Relaxed structures from a DFT study of In on C's site in SiC (F-43m)

They can include metastable forms and reference structures, such as a clean host or a free molecule. Learned potentials proposed many of the starting structures, and made any amorphous part.

A periodic cell (C71InSi72, charge +5), relaxed in r2SCAN:
144
Lattice="-8.7134 -6.535 6.535 -8.7134 -6.535 -6.535 8.7134 -6.535 6.535" pbc="T T T"
Si -6.211 -6.872 -4.031
C -7.64 -7.653 -3.239
C -5.423 -5.434 -3.245
Si -10.875 -8.706 -2.187
Si -6.515 -8.779 -2.114
Si -4.296 -6.567 -2.116
Si -8.708 -6.534 -2.131
C -9.801 -11.981 -1.087
C -11.969 -9.798 -1.095
C -7.633 -9.821 -1.071
C -3.264 -9.806 -1.087
C -9.799 -7.626 -1.086
C -5.444 -7.632 -1.08
C -3.254 -5.439 -1.075
Si -13.024 -13.067 0.006
Si -8.714 -13.06 0.012
Si -10.875 -10.89 0
Si -6.532 -10.905 0.011
Si -2.22 -10.9 0.005
Si -8.713 -8.719 0.009
Si -4.356 -8.728 0.01
Si 0.006 -8.668 0.005
Si -6.535 -6.542 0.016
Si -2.166 -6.535 0.006
Si -4.366 -4.365 0.004
Si -2.232 -2.237 -0.025
C -9.801 -14.159 1.091
C -11.969 -11.983 1.091
C -7.623 -11.983 1.09
C -3.274 -11.984 1.09
In 1.122 -11.9 1.116
C -9.801 -9.806 1.09
C -5.444 -9.808 1.091
C -1.112 -9.78 1.076
C -7.623 -7.631 1.091
C -3.279 -7.612 1.08
C 1.09 -7.615 1.091
C -5.449 -5.447 1.091
C -1.083 -5.447 1.088
C -3.277 -3.283 1.098
C 1.092 -3.279 1.091
C -1.112 -1.115 1.107
Si -10.875 -13.075 2.183
Si -6.532 -13.061 2.168
Si -2.22 -13.069 2.175
Si -13.023 -10.899 2.175
Si -8.713 -10.903 2.171
Si -4.369 -10.892 2.181
Si -10.888 -8.726 2.173
Si -6.532 -8.719 2.172
Si -2.241 -8.651 2.208
Si 2.175 -8.667 2.175
Si -8.709 -6.543 2.168
Si -4.366 -6.531 2.175
Si 0.003 -6.522 2.183
Si -2.164 -4.36 2.171
Si 2.178 -4.372 2.185
Si 0.005 -2.223 2.176
Si -0.356 -10.551 2.533
C -11.969 -14.167 3.275
C -3.265 -14.161 3.268
C -7.634 -14.144 3.251
C -9.801 -11.983 3.268
C -5.444 -11.982 3.266
C -1.119 -12 3.3
C -11.981 -9.806 3.268
C -7.612 -9.82 3.254
C -3.276 -9.799 3.276
C 1.105 -9.783 3.29
C -9.801 -7.631 3.263
C -5.445 -7.626 3.266
C -1.089 -7.62 3.273
C 3.267 -7.626 3.268
C -3.25 -5.459 3.251
C 1.09 -5.448 3.273
C -1.086 -3.271 3.267
C 3.271 -3.276 3.274
Si -6.514 -15.182 4.289
Si -4.356 -13.062 4.346
Si -10.889 -10.902 4.348
Si -8.728 -8.774 4.299
Si 4.346 -8.724 4.349
Si -6.538 -6.536 4.312
Si -4.287 -4.332 4.29
Si -10.877 -15.261 4.367
Si -8.713 -13.063 4.355
Si -6.532 -10.901 4.354
Si -2.244 -10.867 4.426
Si 2.175 -10.898 4.404
Si -4.37 -8.705 4.368
Si -0.021 -8.649 4.426
Si -2.175 -6.528 4.37
Si 2.181 -6.529 4.361
Si 0 -4.365 4.361
Si 4.359 -4.369 4.369
C -7.638 -16.314 5.421
C -9.799 -14.161 5.447
C -5.443 -14.155 5.442
C -7.622 -11.983 5.442
C -9.802 -9.81 5.442
C -5.446 -9.807 5.448
C 3.267 -9.806 5.448
C -7.604 -7.65 5.423
C -3.267 -7.625 5.448
C 5.439 -7.633 5.441
C -5.414 -5.465 5.415
C 3.269 -5.449 5.448
C -3.281 -11.994 5.465
C 1.091 -11.983 5.458
C -1.09 -9.801 5.455
C 1.102 -7.61 5.464
Si -6.179 -17.082 6.174
Si -9.011 -6.843 6.236
Si -4.29 -15.185 6.506
Si -6.536 -13.057 6.531
Si -2.165 -13.066 6.54
Si -8.708 -10.905 6.53
Si -4.368 -10.896 6.544
Si -6.538 -8.759 6.539
Si -2.177 -8.704 6.547
Si 2.182 -8.713 6.544
Si 4.345 -6.54 6.532
Si 0.003 -10.89 6.551
C -5.423 -16.319 7.639
C -3.253 -14.147 7.637
C -5.449 -11.984 7.626
C -1.083 -11.984 7.626
C -3.253 -9.819 7.616
C 1.09 -9.799 7.625
C -5.417 -7.653 7.609
C 3.27 -7.625 7.624
Si -4.366 -13.068 8.711
Si -2.166 -10.901 8.712
Si 2.177 -10.889 8.7
Si -4.294 -8.777 8.742
Si -0.001 -8.713 8.707
Si 4.359 -8.705 8.704
C -3.276 -11.975 9.792
C 1.092 -11.983 9.794
C -1.085 -9.806 9.803
C 3.272 -9.8 9.797
Si -2.231 -13.099 10.836
Si 0.006 -10.899 10.847
C -1.108 -11.967 11.96

A periodic cell (C71InSi72, charge +4, atomic moments summing to 0.6 μB), relaxed in r2SCAN:
144
Lattice="-8.7134 -6.535 6.535 -8.7134 -6.535 -6.535 8.7134 -6.535 6.535" pbc="T T T"
Si -6.245 -6.843 -4.054
C -7.643 -7.652 -3.234
C -5.428 -5.431 -3.246
Si -10.879 -8.708 -2.184
Si -6.521 -8.772 -2.117
Si -4.304 -6.562 -2.122
C -9.804 -11.981 -1.088
C -11.969 -9.8 -1.099
C -7.633 -9.821 -1.072
C -3.263 -9.807 -1.088
C -9.804 -7.63 -1.079
C -5.444 -7.631 -1.081
C -3.255 -5.44 -1.077
Si -8.715 -13.059 0.012
Si -10.88 -10.89 -0.004
Si -6.532 -10.904 0.009
Si -2.214 -10.896 0.011
Si -8.716 -8.721 0.011
Si -4.354 -8.725 0.009
Si -6.536 -6.541 0.014
Si -2.164 -6.538 0.004
Si -4.364 -4.364 0.004
Si -2.228 -2.232 -0.024
C -9.804 -14.158 1.091
C -11.973 -11.984 1.088
C -7.623 -11.98 1.089
C -3.272 -11.984 1.092
In 1.092 -11.859 1.089
C -9.803 -9.808 1.092
C -5.442 -9.809 1.088
C -1.119 -9.778 1.087
C -7.623 -7.632 1.09
C -3.276 -7.615 1.08
C 1.091 -7.623 1.09
C -5.448 -5.447 1.089
C -1.075 -5.449 1.08
C -3.273 -3.281 1.094
C 1.091 -3.277 1.09
C -1.109 -1.109 1.106
Si -10.879 -13.073 2.181
Si -6.532 -13.06 2.167
Si -2.219 -13.066 2.189
Si -13.032 -10.896 2.168
Si -8.713 -10.904 2.17
Si -4.366 -10.891 2.184
Si -10.892 -8.726 2.171
Si -6.53 -8.72 2.168
Si -2.23 -8.664 2.204
Si 2.172 -8.685 2.176
Si -8.709 -6.541 2.167
Si -4.358 -6.531 2.17
Si 0.002 -6.529 2.182
Si -2.156 -4.363 2.162
Si 2.174 -4.372 2.188
Si 0.006 -2.218 2.177
Si -0.334 -10.62 2.53
C -7.629 -14.142 3.247
C -3.233 -5.456 3.233
C -11.972 -14.165 3.275
C -3.269 -14.164 3.27
C -9.802 -11.984 3.268
C -5.443 -11.983 3.266
C -11.982 -9.807 3.268
C -7.612 -9.821 3.25
C -3.277 -9.8 3.279
C 1.096 -9.768 3.314
C -9.802 -7.631 3.261
C -5.441 -7.63 3.258
C -1.088 -7.622 3.273
C 3.264 -7.629 3.268
C 1.087 -5.449 3.274
C -1.084 -3.269 3.265
C 3.268 -3.273 3.274
C -1.173 -12.002 3.356
Si -6.517 -15.193 4.295
Si -10.889 -10.901 4.348
Si -8.724 -8.772 4.296
Si 4.345 -8.725 4.35
Si -6.523 -6.534 4.308
Si -4.279 -4.344 4.279
Si -10.877 -15.259 4.365
Si -8.71 -13.067 4.352
Si -4.359 -13.065 4.354
Si -0.01 -13.068 4.407
Si -6.53 -10.901 4.353
Si -2.252 -10.879 4.436
Si 2.169 -10.892 4.401
Si -4.367 -8.708 4.364
Si -0.016 -8.658 4.42
Si -2.173 -6.529 4.361
Si 2.178 -6.532 4.362
Si -0.002 -4.365 4.361
Si 4.357 -4.366 4.367
C -7.629 -16.305 5.401
C -9.796 -14.164 5.446
C -5.444 -14.157 5.441
C -7.619 -11.984 5.44
C -9.8 -9.808 5.44
C -5.448 -9.805 5.449
C -7.603 -7.653 5.413
C -3.264 -7.628 5.444
C 5.441 -7.631 5.44
C -5.361 -5.467 5.358
C 3.27 -5.449 5.447
C -3.3 -11.991 5.482
C 1.088 -11.984 5.458
C -1.096 -9.8 5.46
C 3.267 -9.805 5.45
C 1.096 -7.607 5.468
Si -6.198 -17.154 6.185
Si -8.999 -6.843 6.235
Si -8.705 -15.22 6.539
Si -4.302 -15.198 6.51
Si -6.536 -13.065 6.532
Si -2.174 -13.066 6.544
Si -8.706 -10.906 6.526
Si -0.001 -10.888 6.549
Si -6.538 -8.754 6.537
Si -2.178 -8.705 6.545
Si 2.18 -8.71 6.544
Si -4.314 -6.53 6.526
Si 4.348 -6.538 6.533
Si -4.376 -10.897 6.552
C -5.413 -16.313 7.628
C -3.257 -14.149 7.635
C -5.457 -11.984 7.633
C -1.085 -11.983 7.627
C -3.26 -9.815 7.62
C 1.089 -9.799 7.624
C -5.424 -7.645 7.608
C 3.272 -7.623 7.623
Si -4.368 -13.072 8.711
Si -2.169 -10.898 8.711
Si 2.18 -10.887 8.7
Si -4.304 -8.766 8.739
Si 0 -8.709 8.706
Si 4.359 -8.707 8.705
C -3.277 -11.975 9.792
C 1.094 -11.984 9.792
C -1.087 -9.805 9.8
C 3.276 -9.801 9.791
Si -2.228 -13.097 10.838
Si 0.012 -10.893 10.848
C -1.103 -11.966 11.961

A periodic cell (C35InSi36, charge +5), relaxed in HSE06:
72
Lattice="0 -4.3567 8.7134 8.7134 0 4.3567 -4.3567 8.7134 0" pbc="T T T"
In 1.128 1.208 1.12
C -1.112 3.292 1.072
Si -2.249 4.412 2.196
Si 0.049 6.481 2.182
Si 2.502 -0.343 2.502
Si -0.385 2.54 2.545
C 1.07 -1.115 3.293
C -1.119 1.078 3.299
C 3.283 1.1 3.279
C 1.102 3.281 3.277
C -1.092 5.444 3.273
C 3.263 5.431 3.261
C 1.091 7.616 3.265
Si 2.147 6.479 4.337
Si -0.001 0.006 4.393
Si 4.411 -0.009 4.399
Si 2.177 2.181 4.387
Si 6.501 2.177 4.358
Si 4.348 4.34 4.35
Si -0.019 4.393 4.414
Si -2.176 6.486 4.414
C 3.275 -1.091 5.447
C 1.073 1.11 5.438
C 3.268 3.263 5.442
C 1.116 5.431 5.447
C 5.423 5.451 5.431
C 5.451 1.101 5.458
C -1.097 3.268 5.456
C -3.282 5.429 5.456
C 3.244 7.606 5.459
Si -0.004 -2.183 6.502
Si 6.513 0.012 6.53
Si 2.196 0.069 6.479
Si 4.354 2.191 6.533
Si 2.195 4.341 6.545
Si -2.193 4.357 6.518
Si 0.071 6.549 6.488
Si 4.348 6.505 6.533
Si -0.006 2.185 6.551
C 1.072 -1.068 7.599
C 5.455 -1.087 7.62
C -1.092 1.087 7.625
C 3.273 1.09 7.62
C -3.257 3.243 7.608
C 1.089 3.266 7.621
C 5.441 3.268 7.631
C -1.061 5.433 7.594
C 3.267 5.445 7.623
Si 2.55 -1.812 8.326
Si 6.551 -2.177 8.707
Si 0.003 0.036 8.712
Si 4.408 0.047 8.688
Si -2.186 2.143 8.714
Si 2.179 2.183 8.7
Si 0.037 4.357 8.709
Si 4.34 4.356 8.712
Si 6.475 2.2 8.779
C 5.446 -3.26 9.784
C 3.284 -1.083 9.815
C 7.624 -1.088 9.802
C 1.104 1.079 9.788
C 5.447 1.075 9.83
C -1.066 3.24 9.782
C 3.265 3.259 9.8
Si 2.14 4.341 10.838
Si 4.398 -2.187 10.884
Si 2.175 0.021 10.878
Si 6.545 -0.015 10.907
Si 4.329 2.129 10.85
C 7.602 -3.252 11.964
C 5.444 -1.095 11.98
Si 4.056 4.054 12.77

A periodic cell (C35InSi36, charge +4, net moment 1 μB), relaxed in HSE06:
72
Lattice="0 -4.3567 8.7134 8.7134 0 4.3567 -4.3567 8.7134 0" pbc="T T T"
In 1.086 1.243 1.083
C -1.133 3.302 1.079
Si -2.243 4.4 2.191
Si 0.043 6.48 2.177
Si 2.477 -0.319 2.469
Si -0.369 2.47 2.53
C 1.066 -1.111 3.286
C -1.173 1.068 3.347
C 3.28 1.099 3.272
C 1.096 3.29 3.291
C -1.095 5.444 3.269
C 3.261 5.431 3.258
C 1.09 7.615 3.259
Si 4.347 4.34 4.35
Si 2.147 6.479 4.331
Si -0.014 0.004 4.39
Si 4.403 -0.01 4.391
Si 2.172 2.182 4.379
Si 6.502 2.18 4.363
Si -0.016 4.384 4.4
Si -2.174 6.491 4.404
C 3.276 -1.092 5.438
C 1.074 1.104 5.432
C -1.098 3.262 5.449
C 3.268 3.26 5.439
C 1.121 5.431 5.432
C 5.419 5.452 5.432
C 5.449 1.097 5.456
C -3.279 5.429 5.453
C 3.238 7.605 5.458
Si 0 -2.182 6.505
Si 6.508 0.009 6.541
Si 2.192 0.054 6.485
Si -0.006 2.18 6.542
Si 4.351 2.188 6.534
Si 2.192 4.341 6.537
Si -2.18 4.355 6.512
Si 0.072 6.539 6.478
Si 4.344 6.507 6.53
C -1.011 5.421 7.54
C 1.08 -1.065 7.585
C 5.449 -1.092 7.618
C -1.092 1.082 7.623
C 3.273 1.087 7.617
C -3.257 3.243 7.604
C 1.094 3.257 7.615
C 5.434 3.268 7.632
C 3.264 5.444 7.621
Si 2.541 -1.885 8.347
Si 6.545 -2.177 8.703
Si 0 0.02 8.71
Si 4.398 0.037 8.692
Si -2.187 2.141 8.712
Si 2.179 2.175 8.696
Si 0.035 4.352 8.692
Si 4.34 4.355 8.709
Si 6.469 2.19 8.778
C 5.442 -3.264 9.781
C 3.303 -1.07 9.808
C 7.619 -1.096 9.805
C 1.102 1.071 9.787
C 5.434 1.076 9.835
C -1.065 3.237 9.776
C 3.26 3.258 9.798
Si 2.137 4.34 10.836
Si 4.39 -2.183 10.879
Si 2.175 0.006 10.877
Si 6.537 -0.014 10.904
Si 4.325 2.127 10.85
C 7.604 -3.254 11.966
C 5.442 -1.098 11.98
Si 4.054 4.045 12.77

A periodic cell (C35InSi36, charge +3, net moment 2 μB), relaxed in HSE06:
72
Lattice="0 -4.3567 8.7134 8.7134 0 4.3567 -4.3567 8.7134 0" pbc="T T T"
C -1.161 3.341 1.071
In 1.185 1.174 1.175
Si -2.241 4.416 2.19
Si 0.056 6.473 2.18
Si 2.471 -0.329 2.471
Si -0.351 2.469 2.458
C 1.076 -1.155 3.339
C -1.154 1.085 3.337
C 3.318 1.09 3.31
C 1.102 3.29 3.277
C -1.088 5.443 3.277
C 3.265 5.438 3.263
C 1.099 7.615 3.268
Si 2.157 6.491 4.339
Si -0.003 0.005 4.386
Si 4.41 -0.006 4.401
Si 2.185 2.185 4.368
Si 6.499 2.194 4.363
Si -0.008 4.379 4.393
Si 4.35 4.353 4.354
Si -2.174 6.484 4.42
C 3.28 -1.091 5.448
C 1.082 1.119 5.419
C -1.094 3.268 5.45
C 3.273 3.268 5.441
C 1.122 5.438 5.437
C 5.412 5.469 5.442
C 5.461 1.102 5.468
C -3.279 5.419 5.47
C 3.246 7.622 5.467
Si -0.003 -2.17 6.502
Si 2.188 0.064 6.475
Si -0.004 2.184 6.536
Si 4.357 2.193 6.538
Si 2.192 4.345 6.539
Si -2.178 4.353 6.522
Si 0.061 6.54 6.493
Si 6.513 0.017 6.553
Si 4.348 6.52 6.55
C 1.073 -1.024 7.545
C 5.448 -1.088 7.622
C -1.095 1.091 7.616
C 3.275 1.092 7.614
C -3.258 3.254 7.623
C 1.093 3.26 7.616
C 5.439 3.278 7.633
C -1.026 5.429 7.555
C 3.26 5.445 7.628
Si 2.459 -1.894 8.364
Si 6.537 -2.174 8.706
Si 0 0.028 8.703
Si 4.39 0.034 8.697
Si -2.177 2.149 8.723
Si 2.182 2.176 8.698
Si 0.025 4.346 8.701
Si 4.342 4.357 8.716
Si 6.481 2.196 8.77
C 5.435 -3.264 9.782
C 3.301 -1.076 9.803
C 7.612 -1.088 9.8
C 1.117 1.063 9.787
C 5.433 1.089 9.831
C -1.023 3.195 9.791
C 3.259 3.263 9.802
Si 2.135 4.346 10.842
Si 4.383 -2.187 10.886
Si 2.186 0.004 10.873
Si 6.534 -0.005 10.9
Si 4.329 2.141 10.861
C 7.586 -3.24 11.951
C 5.436 -1.087 11.978
Si 4.058 4.092 12.783

A periodic cell (C35InSi36, charge +2, net moment 3 μB), relaxed in HSE06:
72
Lattice="0 -4.3567 8.7134 8.7134 0 4.3567 -4.3567 8.7134 0" pbc="T T T"
In 1.105 1.085 1.103
C -1.139 3.338 1.085
Si -2.224 4.413 2.195
Si 0.052 6.486 2.185
Si 2.463 -0.272 2.463
Si -0.266 2.472 2.459
C 1.086 -1.14 3.337
C -1.127 1.095 3.331
C 3.338 1.104 3.33
C 1.112 3.337 3.324
C 3.273 5.445 3.271
C -1.084 5.45 3.285
C 1.098 7.618 3.272
Si 0.008 0.013 4.388
Si 4.42 0.004 4.408
Si 2.194 2.2 4.376
Si 6.521 2.191 4.365
Si -0.001 4.395 4.413
Si 4.36 4.363 4.361
Si -2.17 6.496 4.419
Si 2.153 6.49 4.355
C 1.094 1.125 5.43
C 3.286 -1.083 5.454
C 5.477 1.106 5.478
C -1.087 3.275 5.458
C 3.283 3.279 5.454
C -3.272 5.426 5.476
C 1.106 5.444 5.461
C 5.425 5.473 5.45
C 3.215 7.581 5.461
Si 0 -2.174 6.519
Si 2.195 0.061 6.49
Si 0.004 2.191 6.542
Si 4.369 2.198 6.545
Si -2.181 4.351 6.535
Si 2.194 4.357 6.548
Si 0.055 6.549 6.512
Si 4.348 6.529 6.548
Si 6.536 0.014 6.552
C 5.459 -1.08 7.628
C 1.085 -1.024 7.564
C -1.083 1.097 7.624
C 3.283 1.099 7.62
C -3.262 3.21 7.582
C 1.097 3.267 7.624
C 5.449 3.283 7.639
C -1.039 5.442 7.574
C 3.269 5.45 7.638
Si 2.457 -1.891 8.44
Si 6.543 -2.168 8.714
Si 0.009 0.03 8.713
Si 4.409 0.045 8.703
Si -2.178 2.16 8.719
Si 2.188 2.181 8.705
Si 0.019 4.356 8.705
Si 4.35 4.359 8.724
Si 6.504 2.2 8.765
C 5.431 -3.259 9.78
C 7.625 -1.082 9.807
C 3.337 -1.034 9.814
C 1.121 1.071 9.797
C 5.457 1.091 9.815
C -1.027 3.21 9.797
C 3.263 3.264 9.804
Si 2.136 4.354 10.844
Si 4.39 -2.172 10.893
Si 2.198 0.015 10.89
Si 6.545 0.004 10.902
Si 4.347 2.137 10.857
C 7.565 -3.252 11.928
C 5.452 -1.079 11.988
Si 4.084 4.092 12.801

A periodic cell (C35InSi36, charge +1, net moment 2 μB), relaxed in HSE06:
72
Lattice="0 -4.3567 8.7134 8.7134 0 4.3567 -4.3567 8.7134 0" pbc="T T T"
In 1.09 1.147 1.095
C -1.165 3.344 1.087
Si -2.23 4.405 2.188
Si 0.043 6.481 2.177
Si 2.438 -0.26 2.425
Si -0.282 2.41 2.448
C 1.078 -1.139 3.326
C 3.327 1.099 3.316
C 1.097 3.333 3.325
C -1.093 5.447 3.279
C 3.263 5.439 3.263
C 1.093 7.614 3.263
C -1.182 1.084 3.37
Si 2.155 6.491 4.345
Si -0.01 0.01 4.378
Si 4.409 0.001 4.395
Si 2.181 2.196 4.362
Si 6.52 2.192 4.364
Si -0.006 4.384 4.399
Si 4.352 4.36 4.355
Si -2.175 6.499 4.408
C 3.282 -1.085 5.443
C 1.088 1.117 5.421
C 3.277 3.271 5.446
C 1.11 5.442 5.44
C 5.414 5.473 5.446
C 5.47 1.101 5.469
C -1.095 3.269 5.453
C -3.275 5.425 5.471
C 3.206 7.579 5.456
Si -0.001 -2.175 6.523
Si 2.188 0.048 6.489
Si -0.002 2.184 6.533
Si 4.363 2.193 6.539
Si -2.176 4.349 6.533
Si 2.187 4.354 6.536
Si 0.058 6.539 6.495
Si 4.339 6.532 6.541
Si 6.53 0.011 6.555
C -0.998 5.429 7.525
C 5.451 -1.086 7.62
C 1.088 -1.029 7.552
C -1.088 1.089 7.619
C 3.279 1.094 7.613
C -3.269 3.211 7.58
C 1.097 3.257 7.616
C 5.435 3.28 7.637
C 3.261 5.447 7.631
Si 2.46 -1.955 8.438
Si 6.534 -2.172 8.708
Si 0.002 0.008 8.709
Si 4.398 0.035 8.702
Si -2.184 2.157 8.713
Si 2.183 2.17 8.7
Si 0.013 4.35 8.688
Si 4.343 4.358 8.72
Si 6.488 2.192 8.769
C 5.424 -3.267 9.775
C 7.617 -1.091 9.806
C 3.343 -1.033 9.803
C 1.115 1.06 9.792
C 5.437 1.091 9.821
C -1.028 3.201 9.789
C 3.255 3.26 9.799
Si 2.134 4.352 10.844
Si 4.377 -2.173 10.882
Si 2.189 -0.007 10.884
Si 6.534 0.001 10.896
Si 4.337 2.138 10.863
C 7.562 -3.257 11.928
C 5.444 -1.085 11.983
Si 4.101 4.111 12.827

A periodic cell (C35InSi36, net moment 1 μB), relaxed in HSE06:
72
Lattice="0 -4.3567 8.7134 8.7134 0 4.3567 -4.3567 8.7134 0" pbc="T T T"
In 1.129 1.106 1.121
C -1.18 3.358 1.073
Si -2.232 4.408 2.183
Si 0.044 6.474 2.176
Si 2.419 -0.246 2.425
Si -0.276 2.399 2.395
C 1.096 3.321 3.305
C -1.09 5.436 3.279
C 3.261 5.436 3.259
C 1.098 7.608 3.263
C 1.083 -1.179 3.363
C -1.17 1.086 3.358
C 3.362 1.087 3.352
Si 2.189 2.189 4.345
Si 2.162 6.495 4.346
Si -0.002 0.002 4.366
Si 4.415 -0.004 4.401
Si 6.514 2.193 4.355
Si -0.003 4.371 4.387
Si 4.35 4.362 4.353
Si -2.177 6.485 4.413
C 3.284 -1.093 5.446
C 1.09 1.123 5.406
C -1.097 3.265 5.448
C 3.274 3.271 5.443
C 1.108 5.439 5.435
C 5.407 5.477 5.448
C 5.481 1.097 5.476
C -3.279 5.409 5.48
C 3.211 7.588 5.452
Si -0.011 -2.173 6.513
Si 2.184 0.051 6.473
Si -0.004 2.181 6.524
Si 4.364 2.189 6.534
Si -2.182 4.341 6.537
Si 2.183 4.352 6.533
Si 0.047 6.531 6.499
Si 4.343 6.542 6.549
Si 6.537 0.01 6.556
C 1.075 -1.004 7.517
C -1.015 5.428 7.526
C 5.447 -1.089 7.616
C -1.097 1.093 7.611
C 3.276 1.093 7.606
C -3.278 3.215 7.587
C 1.091 3.256 7.612
C 5.434 3.279 7.633
C 3.255 5.445 7.629
Si 2.392 -1.963 8.428
Si 6.523 -2.175 8.705
Si -0.002 0.01 8.698
Si 4.386 0.023 8.699
Si -2.184 2.166 8.721
Si 2.179 2.166 8.696
Si -0.009 4.34 8.691
Si 4.341 4.356 8.719
Si 6.493 2.186 8.758
C 5.408 -3.272 9.765
C 7.607 -1.088 9.796
C 3.328 -1.049 9.792
C 1.12 1.051 9.788
C 5.428 1.092 9.812
C -1.007 3.171 9.797
C 3.25 3.258 9.794
Si 2.121 4.352 10.835
Si 4.36 -2.187 10.883
Si 2.19 -0.015 10.874
Si 6.526 0.002 10.889
Si 4.335 2.143 10.866
C 7.532 -3.251 11.896
C 5.434 -1.083 11.974
Si 4.099 4.166 12.826

A periodic cell (C35InSi36, charge -1), relaxed in HSE06:
72
Lattice="0 -4.3567 8.7134 8.7134 0 4.3567 -4.3567 8.7134 0" pbc="T T T"
In 1.091 1.086 1.091
C -1.172 3.363 1.082
Si -2.224 4.408 2.185
Si 0.038 6.479 2.178
Si 2.398 -0.225 2.404
Si -0.21 2.421 2.397
C -1.151 1.097 3.348
C 1.104 3.365 3.345
C -1.092 5.442 3.286
C 3.265 5.437 3.263
C 1.093 7.605 3.264
C 1.084 -1.175 3.363
C 3.36 1.092 3.351
Si 2.191 2.2 4.346
Si 0.001 0.007 4.362
Si 4.413 0 4.398
Si 6.535 2.188 4.357
Si -0.005 4.386 4.407
Si 4.356 4.367 4.356
Si -2.178 6.493 4.415
Si 2.154 6.49 4.354
C 3.285 -1.087 5.449
C 1.094 1.127 5.408
C 3.28 3.277 5.45
C 3.184 7.551 5.45
C 5.487 1.098 5.476
C -1.096 3.272 5.456
C -3.276 5.412 5.486
C 1.09 5.444 5.456
C 5.412 5.481 5.452
Si -0.009 -2.179 6.532
Si 6.556 0.008 6.549
Si 2.186 0.05 6.48
Si -0.003 2.184 6.526
Si 4.372 2.193 6.536
Si 2.18 4.358 6.539
Si 0.039 6.537 6.517
Si 4.337 6.547 6.546
Si -2.188 4.34 6.555
C 1.082 -0.999 7.525
C -1.028 5.44 7.547
C 5.457 -1.083 7.619
C -1.09 1.093 7.614
C 3.28 1.098 7.606
C -3.278 3.174 7.554
C 1.09 3.258 7.617
C 5.438 3.283 7.636
C 3.259 5.443 7.636
Si 2.39 -1.942 8.49
Si 6.526 -2.174 8.71
Si 0.001 0.007 8.702
Si 4.403 0.034 8.698
Si -2.187 2.172 8.712
Si 2.18 2.166 8.699
Si -0.016 4.347 8.696
Si 4.344 4.355 8.726
Si 6.51 2.189 8.751
C 5.407 -3.272 9.768
C 7.616 -1.089 9.8
C 3.359 -1.011 9.801
C 1.121 1.052 9.794
C 5.448 1.092 9.796
C -1.01 3.173 9.798
C 3.25 3.254 9.793
Si 2.126 4.351 10.843
Si 4.362 -2.177 10.886
Si 2.197 -0.01 10.886
Si 6.533 0.005 10.888
Si 4.343 2.134 10.859
C 7.528 -3.265 11.891
C 5.445 -1.081 11.981
Si 4.132 4.145 12.851

A periodic cell (C35InSi36, charge +1), relaxed in HSE06:
72
Lattice="0 -4.3567 8.7134 8.7134 0 4.3567 -4.3567 8.7134 0" pbc="T T T"
C -1.17 3.355 1.081
In 1.179 1.152 1.17
Si -2.226 4.416 2.195
Si 0.059 6.482 2.188
Si -0.33 2.388 2.422
Si 2.457 -0.238 2.463
C 1.105 3.284 3.28
C -1.077 5.44 3.287
C 3.27 5.441 3.267
C 1.115 7.619 3.275
C 1.099 -1.164 3.371
C -1.178 1.082 3.387
C 3.389 1.094 3.378
Si 2.184 6.51 4.347
Si 0.008 0.007 4.383
Si 4.436 0.001 4.421
Si 2.205 2.185 4.362
Si 6.508 2.207 4.364
Si 0.009 4.366 4.383
Si 4.358 4.367 4.364
Si -2.162 6.491 4.423
C 1.098 1.127 5.42
C 1.14 5.444 5.426
C 3.298 -1.089 5.456
C 5.493 1.105 5.492
C -1.088 3.268 5.454
C 3.284 3.276 5.453
C -3.271 5.42 5.485
C 5.417 5.482 5.456
C 3.259 7.64 5.465
Si -0.004 -2.158 6.509
Si 2.197 0.059 6.481
Si 0.008 2.188 6.537
Si 4.372 2.195 6.546
Si -2.168 4.353 6.533
Si 2.2 4.357 6.541
Si 0.071 6.534 6.493
Si 6.537 0.02 6.574
Si 4.365 6.551 6.561
C 1.082 -1.006 7.528
C -0.987 5.423 7.517
C 5.453 -1.086 7.625
C -1.091 1.104 7.625
C 3.284 1.096 7.619
C -3.266 3.27 7.634
C 1.105 3.264 7.62
C 5.441 3.285 7.644
C 3.267 5.46 7.634
Si 2.418 -1.974 8.375
Si 6.534 -2.166 8.713
Si 0.007 0.021 8.708
Si 4.38 0.02 8.709
Si -2.17 2.177 8.743
Si 2.19 2.174 8.706
Si 0.01 4.344 8.7
Si 4.35 4.368 8.725
Si 6.485 2.192 8.779
C 5.42 -3.261 9.774
C 3.304 -1.082 9.799
C 7.612 -1.076 9.804
C 1.128 1.06 9.796
C 5.419 1.098 9.843
C -0.998 3.186 9.813
C 3.26 3.271 9.806
Si 2.126 4.361 10.838
Si 4.372 -2.187 10.897
Si 2.192 -0.011 10.876
Si 6.533 0.009 10.905
Si 4.335 2.161 10.885
C 7.537 -3.225 11.903
C 5.437 -1.073 11.982
Si 4.085 4.212 12.814
